Relaxed structures from a DFT study of interstitial N in CaF2 (Fm-3m)

They can include metastable forms and reference structures, such as a clean host or a free molecule. Learned potentials proposed many of the starting structures, and made any amorphous part.

A periodic cell (Ca20F40N, charge -3), relaxed in r2SCAN:
61
Lattice="-2.7192 5.4383 8.1575 8.1575 5.4383 2.7192 -8.1575 5.4383 -2.7192" pbc="T T T"
N -6.929 6.681 -1.488
Ca -5.588 5.614 -0.152
Ca -0.005 0.022 0.014
Ca -2.802 2.72 -0.026
Ca -2.898 8.186 -0.016
F -5.328 8.271 0.114
F -1.403 4.078 1.297
F 1.27 4.217 1.274
F 1.341 6.74 1.336
F -1.379 6.8 1.264
F 1.335 9.297 1.315
F -1.403 9.493 1.347
F -4.118 4.03 1.352
F -3.99 6.695 1.427
F 4.034 6.797 1.353
F -6.873 6.726 1.529
F -3.976 9.659 1.478
Ca -5.447 8.16 2.523
Ca 0.165 2.582 2.566
Ca 2.685 5.279 2.7
Ca -2.72 5.367 2.673
Ca -0.028 8.141 2.651
Ca -2.694 10.926 2.738
F -1.417 6.793 3.947
F -4.107 6.795 4.035
F 1.275 6.796 4.041
F 3.93 6.795 4.045
F -9.529 9.468 4.037
F -6.804 9.48 4.039
F 1.293 9.493 4.036
F -4.114 12.251 4.036
F -1.433 4.076 4.071
F 1.232 4.163 4.142
F 6.537 6.825 4.054
F -4.102 9.513 4.06
F -1.399 9.497 4.064
F -1.385 12.225 4.108
Ca -0.067 5.435 5.42
Ca -2.772 8.142 5.395
Ca 2.637 8.156 5.381
Ca -0.031 10.827 5.45
Ca -5.472 10.852 5.373
Ca -2.739 13.597 5.417
F -1.434 6.784 6.542
F -4.156 6.806 6.741
F 1.326 6.768 6.744
F -6.822 9.513 6.747
F -4.134 9.502 6.749
F 1.347 9.515 6.737
F -6.626 12.192 6.712
F -4.044 12.201 6.718
F -1.427 9.502 6.75
F 4.043 9.502 6.759
F -1.368 12.218 6.785
F 1.346 12.232 6.819
Ca -2.769 10.87 8.109
Ca 2.707 10.882 8.099
Ca -0.013 13.578 8.143
Ca -0.158 8.019 8.319
F 1.409 9.624 9.393
F 4.024 9.457 9.454

A periodic cell (Ca20F40N, charge -1), relaxed in r2SCAN:
61
Lattice="-2.7192 5.4383 8.1575 8.1575 5.4383 2.7192 -8.1575 5.4383 -2.7192" pbc="T T T"
N -6.809 6.809 -1.364
F -5.898 7.713 -0.457
Ca 0.027 0.049 0.028
Ca -2.765 2.715 -0.025
Ca -5.471 5.43 -0.024
Ca -2.752 8.153 -0.045
F -1.412 4.081 1.319
F 1.277 4.247 1.278
F -1.395 6.798 1.312
F 1.327 6.826 1.325
F 1.329 9.445 1.334
F -4.113 9.497 1.324
F -1.392 9.522 1.337
F -4.109 4.042 1.352
F -4.079 6.77 1.355
F 4.05 6.788 1.365
F -6.886 6.739 1.53
Ca -0.033 2.711 2.69
Ca -2.752 5.423 2.682
Ca 2.667 5.411 2.679
Ca -5.481 8.127 2.669
Ca -0.034 8.155 2.677
Ca -2.762 10.868 2.681
F -1.402 6.795 4.008
F 1.308 6.79 4.036
F 6.667 6.794 4.048
F -6.816 9.5 4.044
F -4.101 9.492 4.027
F -1.401 9.508 4.048
F -4.11 12.234 4.044
F -1.411 4.091 4.061
F 1.311 4.092 4.077
F -4.108 6.783 4.053
F 4.002 6.774 4.059
F -9.527 9.519 4.06
F 1.317 9.488 4.054
F -1.42 12.223 4.054
Ca -0.032 5.433 5.402
Ca -2.754 8.144 5.4
Ca 2.676 8.145 5.407
Ca -0.051 10.843 5.443
Ca -5.444 10.851 5.377
Ca -2.734 13.606 5.416
F -1.393 6.791 6.671
F 1.331 6.78 6.739
F -6.626 12.193 6.707
F -4.041 12.251 6.747
F -4.103 6.808 6.778
F -6.821 9.502 6.766
F -4.118 9.514 6.754
F -1.413 9.499 6.757
F 1.346 9.518 6.76
F 4.046 9.507 6.781
F -1.362 12.239 6.767
F 1.346 12.228 6.854
Ca -0.026 8.145 8.133
Ca -2.764 10.895 8.108
Ca 2.705 10.871 8.15
Ca -0.024 13.593 8.143
F 1.364 9.539 9.475
F 4.083 9.534 9.51

A periodic cell (Ca20F40N, charge -1, atomic moments summing to 1.4 μB), relaxed in r2SCAN:
61
Lattice="-2.7192 5.4383 8.1575 8.1575 5.4383 2.7192 -8.1575 5.4383 -2.7192" pbc="T T T"
F -6.797 6.811 -1.373
Ca -5.401 5.381 -0.062
Ca -2.719 2.718 -0.003
Ca -2.719 8.157 -0.004
Ca -0.038 0.056 0.056
Ca -0.035 5.383 0.053
F -6.692 6.638 1.237
F 1.36 4.065 1.347
F -4.074 6.801 1.332
F -4.076 9.511 1.332
F -4.081 4.07 1.35
F -1.381 4.058 1.38
F -1.363 6.798 1.368
F 1.358 6.81 1.366
F -1.365 9.516 1.369
F 1.358 9.503 1.368
Ca -2.757 5.465 2.707
Ca 2.754 5.492 2.66
N -8.157 8.157 2.716
Ca -5.566 8.154 2.664
Ca 0.011 8.157 2.728
Ca -2.758 10.848 2.708
Ca 0.031 2.717 2.847
F -1.424 4.168 4.021
F 1.46 4.232 3.962
F -1.427 12.146 4.024
F -4.086 6.805 4.066
F -1.358 6.807 4.074
F 1.362 6.825 4.09
F 4.076 6.804 4.071
F 6.775 6.818 4.102
F -4.085 9.508 4.066
F -1.358 9.507 4.073
F 1.364 9.485 4.09
F -6.729 9.605 4.127
F -4.073 12.243 4.086
F -9.623 9.674 4.196
Ca -0.001 5.406 5.438
Ca -2.72 8.157 5.415
Ca -5.399 10.904 5.445
Ca 0.002 10.907 5.434
Ca 2.721 8.156 5.457
Ca -2.591 13.597 5.484
F -4.077 6.805 6.802
F -1.363 6.827 6.781
F 1.358 6.807 6.799
F -6.775 9.495 6.768
F -4.076 9.509 6.801
F -1.362 9.488 6.781
F 1.358 9.506 6.798
F 4.086 9.509 6.806
F 1.425 12.147 6.849
F -6.793 12.235 6.783
F -4.08 12.241 6.818
F -1.459 12.082 6.908
Ca -0.031 13.597 8.023
Ca -0.01 8.157 8.144
Ca 2.756 10.848 8.165
F 1.363 9.516 9.503
F 4.075 9.512 9.538
F 1.381 12.255 9.49

A periodic cell (Ca20F40N, charge +1, atomic moments summing to 1.6 μB), relaxed in r2SCAN:
61
Lattice="-2.7192 5.4383 8.1575 8.1575 5.4383 2.7192 -8.1575 5.4383 -2.7192" pbc="T T T"
F -6.793 6.731 -1.287
F -4.079 6.811 -1.332
Ca -2.891 2.831 -0.107
Ca -5.451 5.448 0.033
Ca -0.01 5.448 0.017
Ca -2.714 8.154 0.01
N -0.306 2.409 0.328
F -1.126 1.594 1.142
F 1.361 6.77 1.347
F 1.37 9.453 1.338
F -4.109 4.086 1.353
F -1.41 4.12 1.422
F 1.396 4.085 1.43
F 4.103 4.085 1.373
F -6.788 6.819 1.423
F -4.071 6.789 1.383
F -1.354 6.857 1.374
F -4.065 9.489 1.388
F -1.344 9.678 1.361
Ca -2.716 5.463 2.75
Ca 2.78 5.459 2.731
Ca 0.018 8.156 2.728
Ca -5.41 8.129 2.775
Ca -2.782 10.774 2.801
Ca 0.13 2.835 2.908
F -1.346 12.225 3.904
F -9.461 9.428 4.011
F -1.324 4.095 4.114
F -4.063 6.775 4.116
F -1.322 6.796 4.099
F 1.437 6.818 4.068
F 4.269 6.793 4.077
F -6.785 9.498 4.093
F -4.086 9.477 4.135
F -1.378 9.482 4.114
F 1.351 9.522 4.078
F -4.092 12.198 4.074
F 1.447 4.135 4.153
Ca 0.056 5.461 5.449
Ca 2.739 8.156 5.441
Ca -0.003 10.837 5.438
Ca -5.464 10.891 5.445
Ca -2.714 13.539 5.385
Ca -2.718 8.113 5.474
F -1.37 12.186 6.733
F -4.131 6.699 6.807
F -1.333 6.731 6.811
F 1.37 6.809 6.807
F -4.129 9.514 6.798
F -1.381 9.476 6.846
F 1.352 9.484 6.794
F 4.098 9.493 6.784
F -6.874 9.565 6.757
F -4.077 12.212 6.802
F 1.364 12.19 6.805
Ca -2.604 16.115 8.045
Ca 2.715 10.827 8.143
Ca -0.003 13.542 8.118
Ca 0.015 8.145 8.188
F 4.115 9.439 9.487
F 1.343 12.251 9.498

A periodic cell (Ca20F40N, charge +3), relaxed in r2SCAN:
61
Lattice="-2.7192 5.4383 8.1575 8.1575 5.4383 2.7192 -8.1575 5.4383 -2.7192" pbc="T T T"
F -4.145 4.105 -1.373
F -4.247 6.842 -1.344
Ca -2.787 2.791 -0.113
Ca 0.009 5.441 0.017
Ca -5.402 5.332 0.092
Ca -2.823 8.029 0.055
N 0.496 2.087 0.446
F -0.572 1.329 1.015
F -6.835 6.827 1.222
F -4.042 4.036 1.343
F 1.345 6.901 1.332
F 1.272 9.706 1.328
F 1.461 1.762 1.415
F -1.327 3.9 1.391
F 1.439 4.184 1.415
F 4.198 4.228 1.44
F -4.121 6.719 1.4
F -4.129 9.462 1.369
F -1.495 9.48 1.397
F -1.359 6.748 1.454
Ca -2.73 5.421 2.747
Ca 2.808 5.535 2.729
Ca -5.454 8.132 2.726
Ca -0.01 8.133 2.79
Ca -2.876 10.744 2.8
Ca -0.003 2.999 3.006
F -1.414 12.27 3.8
F 4.364 6.778 4.049
F -9.509 9.494 3.981
F 1.44 4.165 4.142
F -4.045 6.82 4.071
F 1.454 6.812 4.078
F -6.82 9.535 4.094
F -4.184 9.497 4.127
F -1.41 9.543 4.087
F 1.346 9.497 4.066
F -4.205 12.173 4.062
F -1.389 4.182 4.171
F -1.308 6.85 4.36
Ca -2.777 13.459 5.316
Ca 0.12 5.435 5.427
Ca -2.806 8.236 5.377
Ca 2.761 8.168 5.409
Ca -0.008 10.884 5.36
Ca -5.524 10.886 5.469
F 4.113 9.492 6.749
F 1.469 9.638 6.693
F -1.405 12.173 6.694
F 1.321 12.253 6.724
F -4.015 6.642 6.839
F 1.18 6.893 6.822
F -1.3 9.336 6.817
F -4.068 9.478 6.818
F -4.144 12.132 6.854
F -1.682 6.734 7.555
Ca -2.975 15.653 7.935
Ca 2.753 10.94 8.076
Ca -0.002 13.579 8.105
Ca 0.343 8.502 8.16
F 3.899 9.216 9.311
F 1.385 12.297 9.443

A periodic cell (Ca20F40N, charge -2, atomic moments summing to 0.7 μB), relaxed in r2SCAN:
61
Lattice="-2.7192 5.4383 8.1575 8.1575 5.4383 2.7192 -8.1575 5.4383 -2.7192" pbc="T T T"
N -6.917 6.7 -1.474
Ca -5.518 5.57 -0.078
Ca -2.789 2.715 -0.021
F -5.491 8.115 -0.042
Ca -2.86 8.158 -0.037
F -4.124 4.046 1.343
F -1.403 4.07 1.311
F 1.259 4.227 1.264
F -1.386 6.799 1.287
F 1.335 6.775 1.329
F 1.329 9.374 1.319
F -1.401 9.501 1.331
F -4.009 6.712 1.414
F 4.037 6.791 1.355
F -4.03 9.587 1.405
F -6.896 6.718 1.52
Ca 0.11 2.657 2.643
Ca -5.466 8.142 2.556
Ca 2.676 5.312 2.688
Ca -2.722 5.384 2.684
Ca 8.138 5.45 2.719
Ca -0.025 8.147 2.659
Ca -2.726 10.899 2.703
F -4.104 6.79 4.04
F -1.403 6.789 3.982
F 1.296 6.796 4.036
F 6.604 6.804 4.047
F -9.538 9.491 4.046
F -6.814 9.486 4.043
F -4.105 9.498 4.035
F 1.307 9.498 4.041
F -4.115 12.239 4.036
F -1.405 4.064 4.057
F 1.257 4.158 4.137
F 3.966 6.781 4.051
F -1.4 9.498 4.052
F -1.399 12.22 4.076
Ca -0.058 5.447 5.424
Ca -2.762 8.141 5.396
Ca 2.65 8.152 5.389
Ca -5.461 10.842 5.366
Ca -0.047 10.826 5.449
Ca -2.738 13.593 5.409
F -1.426 6.786 6.615
F -4.128 9.506 6.747
F -6.639 12.171 6.698
F -4.06 12.232 6.732
F -4.136 6.804 6.756
F 1.321 6.782 6.75
F -6.827 9.51 6.763
F -1.42 9.495 6.76
F 1.332 9.504 6.759
F 4.046 9.501 6.765
F -1.374 12.226 6.774
F 1.343 12.231 6.82
Ca -2.778 10.884 8.104
Ca 2.708 10.888 8.107
Ca -0.018 13.584 8.146
Ca -0.082 8.099 8.276
F 1.415 9.602 9.417
F 4.058 9.498 9.478

A periodic cell (Ca20F40N, atomic moments summing to 0.7 μB), relaxed in r2SCAN:
61
Lattice="-2.7192 5.4383 8.1575 8.1575 5.4383 2.7192 -8.1575 5.4383 -2.7192" pbc="T T T"
F -4.098 4.03 -1.366
N -6.763 6.949 -1.317
F -5.897 7.734 -0.459
Ca -2.734 2.688 -0.026
Ca -2.773 8.129 -0.048
Ca -5.39 5.354 0.051
F 1.263 4.201 1.266
F -1.399 6.796 1.329
F 4.045 6.776 1.348
F 1.323 6.87 1.326
F -4.131 9.488 1.308
F -1.4 9.499 1.309
F 1.333 9.615 1.339
F -4.08 4.034 1.358
F -1.414 4.074 1.352
F -4.095 6.76 1.35
F -6.883 6.72 1.466
Ca -2.745 5.442 2.709
Ca 2.665 5.415 2.668
Ca -5.49 8.131 2.678
Ca -0.033 8.165 2.684
Ca -2.758 10.853 2.669
Ca -0.119 2.763 2.787
F -4.109 6.791 4.048
F -1.383 6.807 4.047
F 1.326 6.778 4.033
F 4.046 6.766 4.042
F 6.766 6.784 4.043
F -4.1 9.485 4.026
F -1.391 9.518 4.034
F 1.346 9.471 4.044
F -4.109 12.21 4.041
F -1.429 4.109 4.102
F 1.293 4.085 4.079
F -9.555 9.507 4.065
F -6.828 9.512 4.055
F -1.434 12.232 4.056
Ca -0.033 5.447 5.425
Ca -2.746 8.15 5.402
Ca 2.706 8.123 5.399
Ca -5.439 10.835 5.386
Ca -0.055 10.858 5.426
Ca -2.766 13.586 5.419
F 1.345 6.792 6.738
F 1.367 9.536 6.721
F -6.696 12.141 6.715
F -4.107 6.791 6.759
F -1.399 6.794 6.765
F -4.101 9.502 6.768
F -1.387 9.498 6.75
F 4.046 9.501 6.772
F -4.08 12.236 6.756
F -1.382 12.234 6.77
F 1.327 12.242 6.822
Ca 0.064 8.197 8.046
Ca -2.769 10.897 8.115
Ca 2.695 10.882 8.12
Ca -0.029 13.601 8.137
F 1.351 9.521 9.449
F 4.042 9.51 9.487
Ca 5.373 10.848 10.814

A periodic cell (Ca20F40N, charge +2, atomic moments summing to 0.8 μB), relaxed in r2SCAN:
61
Lattice="-2.7192 5.4383 8.1575 8.1575 5.4383 2.7192 -8.1575 5.4383 -2.7192" pbc="T T T"
F -4.124 4.099 -1.368
F -4.297 6.813 -1.341
Ca -2.818 2.792 -0.1
Ca -0.001 5.439 0.015
Ca -2.777 8.11 0.006
Ca -5.386 5.369 0.091
N 0.011 2.123 0.613
F -1.056 1.451 1.247
F -6.793 6.86 1.236
F 1.077 1.476 1.27
F 1.37 6.806 1.343
F -1.378 9.61 1.312
F 1.355 9.628 1.317
F -1.355 4.013 1.445
F 1.4 4.027 1.447
F -4.043 4.061 1.356
F -4.084 6.766 1.399
F -1.355 6.814 1.379
F -4.084 9.476 1.372
Ca 2.792 5.477 2.726
Ca 0.018 8.165 2.722
Ca -2.715 5.476 2.762
Ca -5.414 8.146 2.765
Ca -2.802 10.74 2.804
Ca 0.021 3.026 3.064
F -1.36 12.272 3.903
F -9.468 9.366 3.983
F -4.053 6.794 4.134
F -1.303 6.84 4.134
F 1.449 6.837 4.061
F 4.316 6.773 4.066
F -6.8 9.524 4.113
F -1.363 9.515 4.088
F 1.367 9.526 4.063
F -4.099 12.163 4.063
F -1.401 4.203 4.2
F 1.447 4.205 4.205
F -4.095 9.464 4.152
Ca 2.777 8.153 5.42
Ca -0.001 10.877 5.391
Ca -2.763 13.491 5.374
Ca 0.062 5.521 5.501
Ca -2.699 8.134 5.48
Ca -5.47 10.863 5.455
F 1.405 9.559 6.724
F -1.397 12.169 6.731
F 1.348 12.229 6.734
F 1.404 6.854 6.815
F -4.073 9.474 6.841
F -1.341 9.487 6.825
F 4.102 9.491 6.765
F -4.152 12.174 6.822
F -4.081 6.694 6.882
F -1.332 6.717 6.925
Ca -2.73 15.943 7.883
Ca 0.147 8.289 8.074
Ca 2.721 10.87 8.107
Ca 0.008 13.551 8.116
F 4.013 9.36 9.405
F 1.389 9.554 9.51
F 1.372 12.256 9.473

A periodic cell (Ca20F40N, charge +3), relaxed in r2SCAN:
61
Lattice="-2.7192 5.4383 8.1575 8.1575 5.4383 2.7192 -8.1575 5.4383 -2.7192" pbc="T T T"
F -6.81 6.876 -1.388
F -4.131 4.138 -1.322
Ca -2.927 8.145 -0.255
Ca -2.798 2.708 0.019
Ca -5.407 5.523 0.042
F -0.487 8.307 0.386
F -1.367 4.067 1.306
F 3.987 4.118 1.344
F 1.35 4.26 1.302
F -1.303 6.551 1.275
F -3.906 6.82 1.335
F 0.837 6.833 1.307
F -6.755 6.917 1.348
F -4.049 4.078 1.41
F 3.821 6.843 1.412
F -3.746 9.541 1.355
N -0.353 7.538 1.509
F 1.222 9.477 1.68
Ca 0.004 2.767 2.728
Ca -5.382 8.195 2.707
Ca -2.82 5.328 2.846
Ca 2.845 5.377 2.856
Ca -2.8 11.079 2.88
Ca 0.237 8.501 3.55
F -1.32 6.89 3.93
F -6.804 9.573 4.039
F -4.105 9.57 4.037
F -1.418 9.737 4.044
F -1.351 4.137 4.117
F 1.434 4.113 4.069
F 6.8 6.632 4.128
F -4.107 6.78 4.053
F 1.479 6.82 4.076
F 4.075 6.841 4.171
F -9.526 9.577 4.172
F -4.092 12.316 4.239
F -1.349 12.378 4.194
F 1.605 9.837 4.434
Ca -2.809 8.129 5.337
Ca 0.021 5.443 5.424
Ca -5.505 10.881 5.402
Ca 2.813 8.224 5.608
Ca 0.043 11.119 5.559
Ca -2.716 13.652 5.555
F -1.322 9.459 6.586
F -1.391 6.835 6.677
F 1.33 6.858 6.739
F -4.194 9.405 6.674
F -6.894 12.239 6.696
F -4.145 6.829 6.815
F 1.326 9.601 6.894
F -4.138 12.145 6.869
F 1.391 12.384 6.86
F 4.072 9.547 6.974
F -1.382 12.251 7
Ca -2.749 10.541 7.851
Ca -2.665 5.605 8.095
Ca -0.042 8.194 8.086
Ca 0.072 13.757 8.139
Ca 2.649 10.952 8.204
F 4.003 9.606 9.652

A periodic cell (Ca20F40N, charge +3), relaxed in r2SCAN:
61
Lattice="-2.7192 5.4383 8.1575 8.1575 5.4383 2.7192 -8.1575 5.4383 -2.7192" pbc="T T T"
F -6.772 6.619 -1.312
F -4.066 6.776 -1.318
Ca -2.797 2.671 -0.151
Ca -5.36 5.27 -0.157
Ca -0.021 5.45 0.032
Ca -2.773 8.151 0.013
F 1.354 9.407 1.22
F -4.08 4.058 1.269
F 1.36 6.767 1.317
F -7.127 7.628 1.322
F -1.471 4.068 1.386
F 4.106 4.125 1.384
F -4.348 6.793 1.367
F -1.428 6.793 1.367
F -1.398 9.438 1.371
F -4.247 9.52 1.383
F 1.323 4.012 1.572
N -7.738 8.697 2.05
Ca -0.223 2.437 2.058
Ca -2.829 5.511 2.588
Ca 2.812 5.567 2.602
Ca 0.004 8.122 2.695
Ca -2.75 10.811 2.681
Ca -5.169 8.184 2.977
F 6.61 6.563 3.791
F -9.49 9.556 3.811
F -1.266 12.147 3.885
F -0.716 3.649 4.019
F 4.064 6.815 4.026
F 1.353 9.695 4.017
F -4.052 12.201 4.037
F -1.34 6.538 4.118
F -3.979 6.766 4.118
F 1.379 6.804 4.121
F -1.336 9.364 4.123
F -6.715 9.623 4.05
F -3.963 9.543 4.198
F 1.284 4.277 4.335
Ca 2.792 8.196 5.414
Ca -2.686 8.132 5.537
Ca -0.083 10.729 5.486
Ca -5.375 10.896 5.488
Ca -2.812 13.451 5.466
Ca 0.031 5.826 5.74
F 1.393 12.245 6.548
F -4.063 6.73 6.726
F -6.783 9.46 6.661
F 4.33 9.483 6.742
F -1.357 12.22 6.717
F 1.417 9.531 6.778
F 1.463 6.947 6.928
F -4.051 9.482 6.865
F -1.337 9.514 6.94
F -4.08 12.2 6.851
F -1.391 6.889 7.007
Ca 0.008 13.57 8.024
Ca -2.761 16.13 8.047
Ca 2.779 10.828 8.109
Ca 0.068 8.219 8.276
F 1.363 12.229 9.324
F 4.05 9.404 9.463

A periodic cell (Ca20F40N, charge -1, atomic moments summing to 1.4 μB), relaxed in r2SCAN:
61
Lattice="-2.7192 5.4383 8.1575 8.1575 5.4383 2.7192 -8.1575 5.4383 -2.7192" pbc="T T T"
F -6.801 6.776 -1.378
Ca -2.716 2.684 -0.022
Ca -5.421 5.365 -0.042
Ca -0.025 5.366 0.042
Ca -2.719 8.106 -0.016
Ca -0.011 10.879 0.021
F -4.081 4.031 1.344
F 1.372 4.042 1.332
F -6.707 6.664 1.263
F -4.08 6.764 1.329
F -4.103 9.445 1.315
F -1.363 9.463 1.343
F -1.375 4.024 1.355
F -1.364 6.759 1.355
F 1.363 6.776 1.409
F 1.366 9.474 1.363
F -8.234 8.036 2.646
Ca -2.79 10.771 2.633
Ca -2.758 5.43 2.697
Ca 2.731 5.431 2.674
Ca -5.568 8.103 2.693
Ca 0.014 8.127 2.737
Ca 0.014 2.708 2.795
F 1.432 4.126 3.993
F -1.449 4.151 4
F -4.077 6.774 4.047
F 6.766 6.758 3.998
F -4.09 9.463 4.042
F -1.347 9.485 4.047
N -1.458 12.098 4.03
F -1.352 6.777 4.066
F 1.356 6.761 4.102
F 4.06 6.762 4.055
F -6.73 9.546 4.122
F 1.366 9.471 4.095
F -4.076 12.212 4.053
F -9.561 9.578 4.172
Ca -0.005 5.31 5.421
Ca -2.699 8.132 5.4
Ca 2.71 8.122 5.448
Ca -5.396 10.869 5.426
Ca 0.02 10.931 5.509
Ca -2.6 13.579 5.51
F -4.063 6.773 6.758
F -1.354 6.776 6.772
F 1.357 6.758 6.794
F -6.776 9.473 6.773
F -4.069 9.481 6.781
F -1.359 9.48 6.781
F 1.36 9.472 6.809
F 4.074 9.47 6.806
F -6.793 12.193 6.779
F -4.07 12.206 6.797
F 1.455 12.133 6.888
F -1.416 12.137 6.991
Ca -0.005 8.115 8.133
Ca 0.016 13.569 8.067
Ca 2.767 10.808 8.171
F 1.371 9.473 9.503
F 4.092 9.475 9.538
F 1.376 12.207 9.508

A periodic cell (Ca20F40N, charge -2, atomic moments summing to 0.7 μB), relaxed in r2SCAN:
61
Lattice="-2.7192 5.4383 8.1575 8.1575 5.4383 2.7192 -8.1575 5.4383 -2.7192" pbc="T T T"
F -6.756 6.737 -1.369
Ca -2.836 2.641 -0.026
Ca -5.397 5.286 -0.041
Ca -2.71 8.163 -0.01
F 1.318 6.638 1.244
F 1.328 9.528 1.236
F -1.394 3.997 1.343
F 1.238 3.999 1.322
F -6.767 6.741 1.335
F -4.057 6.733 1.338
F -3.983 4.121 1.417
F -1.313 6.738 1.365
F -1.3 9.462 1.361
F -4.035 9.422 1.512
Ca 0.036 2.648 2.686
Ca -2.66 5.419 2.717
Ca 2.773 5.397 2.671
Ca -5.417 8.069 2.708
Ca 0.167 8.081 2.678
F 2.768 8.094 2.704
Ca -2.645 10.767 2.737
F -4.021 12.181 4.048
F -1.313 4.013 4.06
F 1.398 3.994 4.055
F 1.296 6.649 4.133
F 4.206 6.624 4.135
F -4.042 6.733 4.059
F -1.325 6.739 4.081
F 6.833 6.743 4.061
F -9.424 9.416 4.06
F -6.739 9.441 4.055
F -1.326 9.419 4.082
F -4.036 9.453 4.129
F 1.285 9.564 4.059
F -1.315 12.169 4.062
Ca 2.753 8.086 5.236
Ca -2.695 8.079 5.438
Ca 0.016 10.837 5.442
Ca -5.391 10.867 5.39
Ca -2.669 13.527 5.417
Ca 0.032 5.338 5.461
F 1.415 9.422 6.611
F -6.681 9.536 6.681
F -4.047 6.747 6.781
F -1.326 6.724 6.77
F 1.414 6.742 6.765
F -4.065 9.438 6.791
F 4.148 9.419 6.755
F -1.341 9.462 6.773
F -6.771 12.154 6.789
F -4.056 12.185 6.772
F -1.351 12.168 6.776
F 1.368 12.168 6.77
Ca -2.699 5.424 8.124
Ca 2.751 10.69 8.119
Ca -2.755 10.783 8.122
Ca 0.067 8.157 8.16
Ca 0.045 13.508 8.262
F 1.495 12.114 9.389
N 1.381 9.457 9.513
F 4.266 9.455 9.491

A periodic cell (Ca39F78N, charge -3), relaxed in r2SCAN:
118
Lattice="-8.1575 5.4383 8.1575 -8.1575 -8.1575 5.4383 8.1575 5.4383 8.1575" pbc="T T T"
Ca 0.049 0.036 0.054
F -1.417 -1.411 1.382
Ca -2.728 -0.004 2.718
F -4.057 -4.053 4.025
F -1.381 -1.383 4.079
F -4.104 -1.347 4.095
F -1.399 1.321 4.107
F -4.105 1.358 4.08
F 1.312 1.299 4.277
Ca 2.738 2.728 5.286
Ca -2.724 -2.718 5.412
Ca -0.019 -0.022 5.438
Ca -2.702 2.702 5.411
Ca -5.45 -0.011 5.464
Ca -5.565 -5.564 5.635
N -6.892 -6.898 6.711
F -3.976 -3.973 6.716
F -6.777 4.041 6.745
F -6.851 -3.891 6.759
F -1.374 -1.372 6.81
F -6.806 -1.308 6.802
F -4.086 -1.341 6.808
F -4.078 1.35 6.791
F -1.374 1.346 6.816
F -6.808 1.361 6.797
F -4.059 4.048 6.761
F -1.356 4.049 6.812
F 1.352 4.066 6.834
F 1.35 1.345 6.861
F 4.068 4.078 6.853
Ca -7.973 -5.567 8.042
Ca -2.727 5.416 8.148
Ca -5.421 -2.894 8.19
Ca -8.147 -0.029 8.169
Ca -2.741 -0.015 8.163
Ca -5.445 2.724 8.152
Ca 0.01 2.704 8.156
Ca 2.699 5.408 8.165
F -5.29 -5.297 8.318
F -9.583 -4.057 9.546
F -9.536 -1.358 9.527
F -6.8 -1.388 9.525
F -4.07 -1.331 9.536
F -1.351 -1.349 9.512
F -9.534 1.329 9.519
F -6.805 1.261 9.521
F -4.09 1.349 9.512
F -1.377 1.362 9.507
F 1.36 1.359 9.527
F -6.817 3.84 9.498
F -4.065 4.046 9.485
F -1.349 4.067 9.522
F 1.341 4.07 9.544
F 4.046 4.059 9.541
F -6.898 -3.995 9.64
F -3.922 -3.929 9.688
Ca -5.56 5.623 10.761
Ca -8.196 -2.726 10.891
Ca -2.659 -2.675 10.948
Ca -10.916 -0.012 10.896
Ca -5.453 -0.035 10.868
Ca 0.006 0.01 10.886
Ca -8.161 2.709 10.867
Ca -2.759 2.736 10.867
Ca 2.708 2.694 10.91
Ca -0.021 5.454 10.884
F -12.225 -1.395 12.207
F -9.526 -1.362 12.244
F -1.377 -1.303 12.235
F -9.515 1.335 12.237
F -6.81 1.322 12.236
F -4.106 1.33 12.219
F -1.399 1.388 12.21
F 1.322 1.387 12.219
F -6.833 4.032 12.245
F -1.36 4.088 12.227
F 1.35 4.098 12.238
F -1.337 6.801 12.248
F 1.361 6.799 12.244
F -6.815 -1.376 12.254
F -4.101 -1.37 12.259
F -4.054 4.015 12.266
F -3.968 6.697 12.351
Ca -8.18 -0.012 13.612
Ca -2.727 0.007 13.61
Ca -5.45 2.726 13.556
Ca -0.019 2.717 13.588
Ca -2.711 5.404 13.615
Ca -0.017 8.162 13.596
F -12.049 -1.409 14.91
F -6.804 1.349 14.943
F -4.111 1.357 14.948
F -1.401 1.378 14.93
F -6.803 4.056 14.927
F -1.392 9.466 14.934
F -9.474 -1.368 14.962
F -6.819 -1.367 14.962
F -4.183 -1.371 14.961
F -1.6 -1.367 14.958
F -9.501 1.353 14.952
F -4.086 4.056 14.966
F -1.361 4.067 14.974
F -4.076 6.785 14.977
F -1.354 6.772 14.973
Ca -11.041 0.016 16.343
Ca -5.456 -0.007 16.308
Ca -8.171 2.704 16.305
Ca -2.711 2.683 16.316
Ca -5.444 5.438 16.295
Ca -2.733 8.149 16.315
F -6.801 1.352 17.647
F -6.804 4.077 17.573
F -4.103 1.339 17.652
F -9.481 1.371 17.672
F -4.08 4.068 17.653
F -4.094 6.785 17.667
Ca -5.443 2.719 19.029
F -6.806 4.071 20.158
